Relaxed structures: CdZnGa4O8

Hydrostatic pressure was applied to CdZnGa4O8. The atoms and the lattice relaxed at each pressure.

CdZnGa4O8 (F-43m), at 5 GPa, relaxed in PBEsol (VASP):
{"group": "F-43m", "cell": {"a": 8.429}, "sites": [["Cd", "4a", 0, 0, 0], ["Ga", "16e", 0.1251, 0.1251, 0.6251], ["O", "16e", 0.1134, 0.1134, 0.3866], ["O", "16e", 0.1425, 0.1425, 0.8575], ["Zn", "4c", 0.25, 0.25, 0.25]]}

CdZnGa4O8 (F-43m), at 10 GPa, relaxed in PBEsol (VASP):
{"group": "F-43m", "cell": {"a": 8.362}, "sites": [["Cd", "4a", 0, 0, 0], ["Ga", "16e", 0.125, 0.125, 0.625], ["O", "16e", 0.1137, 0.1137, 0.3863], ["O", "16e", 0.1424, 0.1424, 0.8576], ["Zn", "4c", 0.25, 0.25, 0.25]]}

CdZnGa4O8 (F-43m), at 20 GPa, relaxed in PBEsol (VASP):
{"group": "F-43m", "cell": {"a": 8.248}, "sites": [["Cd", "4a", 0, 0, 0], ["Ga", "16e", 0.1248, 0.1248, 0.6248], ["O", "16e", 0.1142, 0.1142, 0.3858], ["O", "16e", 0.1422, 0.1422, 0.8578], ["Zn", "4c", 0.25, 0.25, 0.25]]}
